Computed properties of Nb3Co3SnGeSi2 (Pm)

Nb3Co3SnGeSi2 was derived from Mo3Co3Ge2Si2 (Pm; itself made from Co3Ge2 by substitution) by replacing 50% of the Ge by Sn in an ordered pattern, then replacing Mo by Nb.

Structure relaxed by PBEsol in a DFT program. Also run on that structure: r2SCAN. Relaxed separately: the machine-learned potential PET-OMat-S.

Computing times, on virtual CPUs of a shared Intel Xeon (Granite Rapids) server
Method | k-points | One run
PBEsol | 5×8×4 | 1.8 min on 2 CPUs
r2SCAN | 5×8×4 | 1.8 min on 1 CPU
PET-OMat-S | n/a | under 1 s on 1 CPU
One run is the wall time to compute the 10-atom cell from scratch, at fixed geometry with those k-points, plus any analysis of its bands, orbitals and charges, which differs between methods.

The properties listed below are for a state with no moment on Co. The density of states is a broadened average over interpolated bands, and can be 20% or more from the value at the Fermi level itself.

The crystal is monoclinic (Pm). Its primitive cell in fractional coordinates:
a, b, c = 6.107, 3.566, 6.986 Å; α, β, γ = 90°, 88.78°, 90°
Si 0.5005 0.5 0.1859
Si 0.5274 0 0.6813
Co 0.7322 0 0.2756
Co 0.4533 0 0.9999
Co 0.5668 0.5 0.5023
Sn 0.0445 0 0.0391
Ge 0.9338 0.5 0.4743
Nb 0.2748 0 0.3911
Nb 0.2217 0.5 0.7537
Nb 0.7449 0.5 0.8635

Method | Formation energy (eV/atom) | Volume per atom (Å³) | Bulk modulus (GPa) | Density of states at E_F (states/eV per atom)
PBEsol | −0.341 | 15.21 | n/a | 0.84
PET-OMat-S | −0.305 | 15.76 | 154 | n/a
r2SCAN | n/a | n/a | n/a | 0.76

It has no band gap in PBEsol, and the states at the Fermi level are mainly Co d and Nb d.

At 0 K, PET-OMat-S finds no imaginary vibration in a supercell of 80 atoms.